Relaxed structures: Ba3SiO5

In Ba3SiO5, one Ba atom in 12 (10-fold site) was replaced by Ca or Y. All runs used one cell of 36 atoms, in which the atoms and the lattice relaxed.

Ba3SiO5 (I4/mcm), relaxed in vdW-DF3-opt1 (Quantum ESPRESSO):
{"group": "I4/mcm", "cell": {"a": 7.222, "c": 11.248}, "sites": [["Ba", "4a", 0, 0, 0.25], ["Ba", "8h", 0.1813, 0.3187, 0], ["O", "4c", 0, 0, 0], ["O", "16l", 0.1292, 0.3708, 0.3381], ["Si", "4b", 0, 0.5, 0.25]]}

Ba3SiO5 (I4/mcm), relaxed in r2SCAN+rVV10 (our DFT code):
{"group": "I4/mcm", "cell": {"a": 7.252, "c": 11.244}, "sites": [["Ba", "4a", 0, 0, 0.25], ["Ba", "8h", 0.1815, 0.3185, 0], ["O", "4c", 0, 0, 0], ["O", "16l", 0.128, 0.372, 0.3374], ["Si", "4b", 0, 0.5, 0.25]]}

Ca substituting for Ba (10-fold site) in Ba3SiO5 (I4/mcm), 1 in 12, relaxed in r2SCAN (our DFT code) (doubtful: the result may have an error that comes from the set-up or the analysis):
36
Lattice="0.0019 7.3409 -0.0256 7.3787 0.0019 0.0085 -0.0129 0.039 -11.1173" pbc="T T T"
Ba 6.003 2.325 -11.041
Ba 5.115 6.034 -10.993
O 0.003 0.048 -10.473
O 1.056 3.028 -9.494
O 2.924 6.271 -9.39
O 4.306 1.169 -9.3
O 6.182 4.379 -9.144
Si 3.568 0.052 -8.366
Si 0.023 3.621 -8.373
Ba 3.552 3.718 -8.446
Ca 0.172 0.227 -8.211
O 2.37 0.75 -7.481
O 6.812 2.371 -7.474
O 0.819 4.633 -7.356
O 4.612 6.672 -7.354
O 3.698 3.679 -5.81
Ba 5.993 5.077 -5.733
Ba 5.072 1.401 -5.624
Ba 2.328 5.997 -5.592
Ba 1.383 2.351 -5.507
O 0.005 7.337 -5.467
O 6.319 2.944 -3.838
O 4.582 6.336 -3.815
O 2.962 1.077 -3.747
O 1.031 4.538 -3.713
Ba 7.334 7.29 -2.884
Si 3.762 0.011 -2.789
Si 7.343 3.686 -2.792
Ba 3.777 3.757 -2.81
O 0.722 2.564 -1.874
O 2.696 6.534 -1.876
O 4.826 0.767 -1.791
O 6.535 4.709 -1.789
O 3.688 3.678 -0.218
Ba 2.304 1.371 -0.066
Ba 1.381 5.089 -0.042

Y substituting for Ba (10-fold site) in Ba3SiO5 (I4/mcm), 1 in 12, relaxed in r2SCAN (our DFT code):
36
Lattice="-0.0001 7.2187 -0.0001 7.2188 -0.0001 -0.0005 0.0007 0.0002 -11.5193" pbc="T T T"
O 7.21 0.004 -11.455
Ba 2.296 1.357 -11.516
Ba 5.855 2.308 -11.515
Ba 1.345 4.918 -11.517
Ba 4.905 5.867 -11.515
O 3.6 3.612 -11.177
O 4.856 0.53 -9.481
O 0.519 2.357 -9.481
O 6.682 4.87 -9.48
O 2.343 6.694 -9.48
Y 7.21 0.003 -8.973
Si 3.6 0.004 -8.541
Ba 3.599 3.614 -8.533
Si 7.209 3.613 -8.541
O 3.04 1.185 -7.566
O 6.028 3.053 -7.565
O 1.17 4.173 -7.562
O 4.159 6.043 -7.563
O 7.209 0.003 -6.841
Ba 4.992 1.346 -5.789
Ba 1.333 2.22 -5.787
Ba 5.867 5.005 -5.788
Ba 2.208 5.879 -5.786
O 3.6 3.612 -5.503
O 2.555 0.802 -3.884
O 6.41 2.567 -3.885
O 0.789 4.655 -3.886
O 4.643 6.423 -3.886
Si 3.599 0.003 -2.898
Ba 3.6 3.612 -2.949
Si 7.209 3.612 -2.898
Ba 7.206 0.004 -2.716
O 4.44 1.013 -1.909
O 1.001 2.773 -1.908
O 6.198 4.453 -1.91
O 2.76 6.21 -1.909

Y substituting for Ba (10-fold site) in Ba3SiO5 (I4/mcm), 1 in 12, relaxed in PBEsol (our DFT code):
36
Lattice="-0.0001 7.1481 0 7.1481 -0.0001 -0.0001 0.0001 0 -11.4449" pbc="T T T"
O 7.138 0.003 -11.409
Ba 2.274 1.342 -11.443
Ba 5.8 2.287 -11.443
Ba 1.328 4.868 -11.443
Ba 4.854 5.813 -11.442
O 3.564 3.577 -11.09
O 4.822 0.538 -9.438
O 0.525 2.32 -9.438
O 6.604 4.835 -9.438
O 2.306 6.617 -9.438
Y 7.138 0.003 -8.91
Si 3.564 0.003 -8.491
Ba 3.564 3.576 -8.481
Si 7.138 3.577 -8.491
O 2.996 1.184 -7.508
O 5.957 3.009 -7.509
O 1.172 4.145 -7.509
O 4.133 5.969 -7.51
O 7.138 0.003 -6.788
Ba 4.939 1.327 -5.747
Ba 1.314 2.203 -5.748
Ba 5.814 4.952 -5.748
Ba 2.19 5.827 -5.748
O 3.564 3.577 -5.46
O 2.513 0.802 -3.866
O 6.339 2.527 -3.867
O 0.79 4.628 -3.866
O 4.614 6.352 -3.867
Si 3.564 0.003 -2.875
Ba 3.564 3.578 -2.932
Si 7.138 3.577 -2.875
Ba 7.137 0.003 -2.694
O 4.404 1.019 -1.879
O 1.006 2.738 -1.878
O 6.122 4.417 -1.878
O 2.725 6.135 -1.878

Y substituting for Ba (10-fold site) in Ba3SiO5 (I4/mcm), 1 in 12, relaxed in vdW-DF3-opt1 (Quantum ESPRESSO):
36
Lattice="-0.0001 7.1462 0.0001 7.1466 -0.0001 0 0.0001 -0.0001 -11.4642" pbc="T T T"
Ba 2.283 1.332 -11.458
Ba 5.808 2.296 -11.459
Ba 1.319 4.856 -11.458
Ba 4.843 5.82 -11.459
O 7.137 0.003 -11.406
O 3.564 3.576 -11.131
O 4.812 0.564 -9.457
O 0.55 2.326 -9.455
O 6.575 4.824 -9.457
O 2.314 6.588 -9.456
Y 7.136 0.003 -8.923
Si 3.563 0.003 -8.508
Ba 3.563 3.576 -8.499
Si 7.136 3.576 -8.508
O 2.971 1.175 -7.525
O 5.964 2.984 -7.524
O 1.162 4.169 -7.525
O 4.157 5.977 -7.525
O 7.137 0.003 -6.787
Ba 4.928 1.316 -5.756
Ba 1.303 2.211 -5.756
Ba 5.824 4.941 -5.756
Ba 2.198 5.837 -5.757
O 3.563 3.576 -5.49
O 2.527 0.824 -3.872
O 6.315 2.541 -3.87
O 0.813 4.612 -3.871
O 4.599 6.327 -3.87
Si 3.563 0.003 -2.877
Ba 3.563 3.576 -2.938
Si 7.138 3.576 -2.878
Ba 7.137 0.002 -2.694
O 4.424 1.005 -1.88
O 0.993 2.715 -1.88
O 6.137 4.438 -1.879
O 2.701 6.148 -1.879

Y substituting for Ba (10-fold site) in Ba3SiO5 (I4/mcm), 1 in 12, relaxed in r2SCAN+rVV10 (our DFT code):
36
Lattice="0.0001 7.1685 0.0003 7.1685 0.0001 -0.0002 0.0003 -0.0005 -11.4672" pbc="T T T"
Ba 2.292 1.336 -11.461
Ba 5.826 2.304 -11.462
Ba 1.324 4.869 -11.461
Ba 4.857 5.838 -11.462
O 7.159 0.002 -11.384
O 3.575 3.587 -11.151
O 4.815 0.563 -9.45
O 0.55 2.347 -9.448
O 6.597 4.826 -9.449
O 2.336 6.609 -9.448
Y 7.158 0.002 -8.928
Si 3.575 0.004 -8.508
Ba 3.575 3.589 -8.5
Si 7.158 3.587 -8.508
O 2.985 1.17 -7.535
O 5.993 2.997 -7.533
O 1.154 4.178 -7.534
O 4.166 6.008 -7.532
O 7.159 0.003 -6.797
Ba 4.945 1.319 -5.758
Ba 1.307 2.216 -5.759
Ba 5.842 4.958 -5.758
Ba 2.203 5.855 -5.759
O 3.575 3.588 -5.503
O 2.554 0.83 -3.864
O 6.332 2.565 -3.863
O 0.818 4.607 -3.864
O 4.595 6.344 -3.862
Si 3.574 0.003 -2.878
Ba 3.574 3.587 -2.941
Si 7.159 3.587 -2.878
Ba 7.158 0.003 -2.696
O 4.438 0.991 -1.888
O 0.979 2.723 -1.888
O 6.172 4.452 -1.889
O 2.709 6.184 -1.889
